Relaxed structures: Mg2Mn2S3Se

A uniaxial stress strained Mg2Mn2S3Se along [001]. Positive strain is tensile. Indices refer to the conventional cell of the ordered crystal (Cm). The atoms and the rest of the lattice relaxed, so that the only stress is the imposed one.

Mg2Mn2S3Se (Cm), spin-polarized, relaxed in PBEsol (VASP):
{"group": "Cm", "cell": {"a": 6.79, "b": 3.994, "c": 13.214, "beta": 99.98}, "sites": [["Mg", "2a", 0.2498, 0, 0.746], ["Mg", "2a", 0.2547, 0.5, 0.2598], ["Mn", "2a", 0.4962, 0.5, 0.99], ["Mn", "2a", 0.4997, 0, 0.5048], ["S", "2a", 0.1865, 0, 0.5569], ["S", "2a", 0.4348, 0.5, 0.8087], ["S", "2a", 0.4396, 0, 0.3225], ["Se", "2a", 0.1887, 0.5, 0.0614]]}

Mg2Mn2S3Se (Cm), spin-polarized, relaxed in r2SCAN (VASP):
{"group": "Cm", "cell": {"a": 6.91, "b": 4.032, "c": 13.365, "beta": 100.02}, "sites": [["Mg", "2a", 0.2458, 0, 0.7407], ["Mg", "2a", 0.2508, 0.5, 0.2529], ["Mn", "2a", 0.0054, 0, 0.0097], ["Mn", "2a", 0.4981, 0, 0.4967], ["S", "2a", 0.0604, 0.5, 0.6809], ["S", "2a", 0.0655, 0, 0.1931], ["S", "2a", 0.311, 0.5, 0.4395], ["Se", "2a", 0.313, 0, 0.9365]]}

Mg2Mn2S3Se (Cm), +1% uniaxial strain along [001], spin-polarized, relaxed in HSE06 (VASP):
{"group": "Cm", "cell": {"a": 6.93, "b": 4.044, "c": 13.576, "beta": 100.39}, "sites": [["Mg", "2a", 0.2491, 0, 0.7466], ["Mg", "2a", 0.2526, 0.5, 0.2585], ["Mn", "2a", 0.0008, 0.5, 0.5022], ["Mn", "2a", 0.496, 0.5, 0.9899], ["S", "2a", 0.1885, 0, 0.5623], ["S", "2a", 0.4354, 0.5, 0.8069], ["S", "2a", 0.4389, 0, 0.3186], ["Se", "2a", 0.1888, 0.5, 0.065]]}

Mg2Mn2S3Se (Cm), +1% uniaxial strain along [001], spin-polarized, relaxed in PBEsol (VASP):
{"group": "Cm", "cell": {"a": 6.762, "b": 3.987, "c": 13.346, "beta": 100.35}, "sites": [["Mg", "2a", 0.2469, 0, 0.7408], ["Mg", "2a", 0.251, 0.5, 0.2544], ["Mn", "2a", 0, 0.5, 0.496], ["Mn", "2a", 0.0037, 0, 0.0106], ["S", "2a", 0.061, 0.5, 0.677], ["S", "2a", 0.0651, 0, 0.1906], ["S", "2a", 0.3123, 0.5, 0.4424], ["Se", "2a", 0.31, 0, 0.938]]}

Mg2Mn2S3Se (Cm), +1% uniaxial strain along [001], spin-polarized, relaxed in r2SCAN (VASP):
{"group": "Cm", "cell": {"a": 6.885, "b": 4.026, "c": 13.496, "beta": 100.34}, "sites": [["Mg", "2a", 0.2487, 0, 0.7467], ["Mg", "2a", 0.2528, 0.5, 0.2587], ["Mn", "2a", 0.0017, 0.5, 0.5025], ["Mn", "2a", 0.495, 0.5, 0.9898], ["S", "2a", 0.1896, 0, 0.5612], ["S", "2a", 0.4348, 0.5, 0.8075], ["S", "2a", 0.439, 0, 0.3195], ["Se", "2a", 0.1884, 0.5, 0.0641]]}

Mg2Mn2S3Se (Cm), +2% uniaxial strain along [001], spin-polarized, relaxed in HSE06 (VASP):
{"group": "Cm", "cell": {"a": 6.906, "b": 4.037, "c": 13.711, "beta": 100.82}, "sites": [["Mg", "2a", 0.2491, 0, 0.7421], ["Mg", "2a", 0.2498, 0.5, 0.2538], ["Mn", "2a", 0.001, 0.5, 0.4986], ["Mn", "2a", 0.0042, 0, 0.0106], ["S", "2a", 0.0617, 0.5, 0.6808], ["S", "2a", 0.0625, 0, 0.1924], ["S", "2a", 0.3119, 0.5, 0.4372], ["Se", "2a", 0.3097, 0, 0.9346]]}

Mg2Mn2S3Se (Cm), +2% uniaxial strain along [001], spin-polarized, relaxed in PBEsol (VASP):
{"group": "Cm", "cell": {"a": 6.735, "b": 3.98, "c": 13.479, "beta": 100.75}, "sites": [["Mg", "2a", 0.2485, 0, 0.7414], ["Mg", "2a", 0.2516, 0.5, 0.2548], ["Mn", "2a", 0.0002, 0.5, 0.4967], ["Mn", "2a", 0.0037, 0, 0.0112], ["S", "2a", 0.0615, 0.5, 0.6766], ["S", "2a", 0.0647, 0, 0.1901], ["S", "2a", 0.3113, 0.5, 0.4416], ["Se", "2a", 0.3085, 0, 0.9375]]}

Mg2Mn2S3Se (Cm), +2% uniaxial strain along [001], spin-polarized, relaxed in r2SCAN (VASP):
{"group": "Cm", "cell": {"a": 6.861, "b": 4.019, "c": 13.63, "beta": 100.7}, "sites": [["Mg", "2a", 0.2486, 0, 0.7462], ["Mg", "2a", 0.2519, 0.5, 0.2582], ["Mn", "2a", 0.0014, 0.5, 0.5019], ["Mn", "2a", 0.4942, 0.5, 0.9892], ["S", "2a", 0.1903, 0, 0.5617], ["S", "2a", 0.4356, 0.5, 0.8081], ["S", "2a", 0.4391, 0, 0.3201], ["Se", "2a", 0.1889, 0.5, 0.0645]]}

Mg2Mn2S3Se (Cm), +3% uniaxial strain along [001], spin-polarized, relaxed in HSE06 (VASP):
{"group": "Cm", "cell": {"a": 6.877, "b": 4.034, "c": 13.846, "beta": 101.23}, "sites": [["Mg", "2a", 0.2498, 0, 0.7426], ["Mg", "2a", 0.2509, 0.5, 0.2541], ["Mn", "2a", 0.0013, 0.5, 0.499], ["Mn", "2a", 0.0039, 0, 0.011], ["S", "2a", 0.0616, 0.5, 0.6805], ["S", "2a", 0.0628, 0, 0.1919], ["S", "2a", 0.3113, 0.5, 0.4366], ["Se", "2a", 0.3085, 0, 0.9342]]}

Mg2Mn2S3Se (Cm), +3% uniaxial strain along [001], spin-polarized, relaxed in PBEsol (VASP):
{"group": "Cm", "cell": {"a": 6.708, "b": 3.973, "c": 13.611, "beta": 101.19}, "sites": [["Mg", "2a", 0.25, 0, 0.742], ["Mg", "2a", 0.2524, 0.5, 0.2552], ["Mn", "2a", 0.0004, 0.5, 0.4975], ["Mn", "2a", 0.0037, 0, 0.0117], ["S", "2a", 0.0619, 0.5, 0.6762], ["S", "2a", 0.0643, 0, 0.1895], ["S", "2a", 0.3103, 0.5, 0.441], ["Se", "2a", 0.307, 0, 0.937]]}

Mg2Mn2S3Se (Cm), +3% uniaxial strain along [001], spin-polarized, relaxed in r2SCAN (VASP):
{"group": "Cm", "cell": {"a": 6.836, "b": 4.013, "c": 13.764, "beta": 101.1}, "sites": [["Mg", "2a", 0.2493, 0, 0.7423], ["Mg", "2a", 0.2518, 0.5, 0.2542], ["Mn", "2a", 0.0056, 0, 0.0112], ["Mn", "2a", 0.4994, 0, 0.4987], ["S", "2a", 0.0612, 0.5, 0.6795], ["S", "2a", 0.0638, 0, 0.1913], ["S", "2a", 0.3092, 0.5, 0.4377], ["Se", "2a", 0.3096, 0, 0.935]]}

Mg2Mn2S3Se (Cm), +3% uniaxial strain along [001], other dimensions held, spin-polarized, relaxed in HSE06 (VASP):
{"group": "Cm", "cell": {"a": 6.964, "b": 4.05, "c": 13.845, "beta": 100.34}, "sites": [["Mg", "2a", 0.2478, 0, 0.7423], ["Mg", "2a", 0.2508, 0.5, 0.2538], ["Mn", "2a", 0.001, 0.5, 0.4987], ["Mn", "2a", 0.0043, 0, 0.0106], ["S", "2a", 0.0604, 0.5, 0.6808], ["S", "2a", 0.0634, 0, 0.1922], ["S", "2a", 0.3118, 0.5, 0.4369], ["Se", "2a", 0.3105, 0, 0.9347]]}

Mg2Mn2S3Se (Cm), +3% uniaxial strain along [001], other dimensions held, spin-polarized, relaxed in PBEsol (VASP):
{"group": "Cm", "cell": {"a": 6.796, "b": 3.994, "c": 13.611, "beta": 100.27}, "sites": [["Mg", "2a", 0.2476, 0, 0.7416], ["Mg", "2a", 0.2512, 0.5, 0.2546], ["Mn", "2a", 0.001, 0.5, 0.4973], ["Mn", "2a", 0.0044, 0, 0.0114], ["S", "2a", 0.0606, 0.5, 0.6766], ["S", "2a", 0.0642, 0, 0.1897], ["S", "2a", 0.3116, 0.5, 0.4412], ["Se", "2a", 0.3095, 0, 0.9377]]}

Mg2Mn2S3Se (Cm), +3% uniaxial strain along [001], other dimensions held, spin-polarized, relaxed in r2SCAN (VASP):
{"group": "Cm", "cell": {"a": 6.916, "b": 4.032, "c": 13.764, "beta": 100.32}, "sites": [["Mg", "2a", 0.2487, 0, 0.742], ["Mg", "2a", 0.2513, 0.5, 0.2538], ["Mn", "2a", 0.005, 0.5, 0.4984], ["Mn", "2a", 0.4991, 0.5, 0.011], ["S", "2a", 0.0616, 0.5, 0.6798], ["S", "2a", 0.0639, 0, 0.1917], ["S", "2a", 0.3152, 0.5, 0.4379], ["Se", "2a", 0.3052, 0, 0.9355]]}
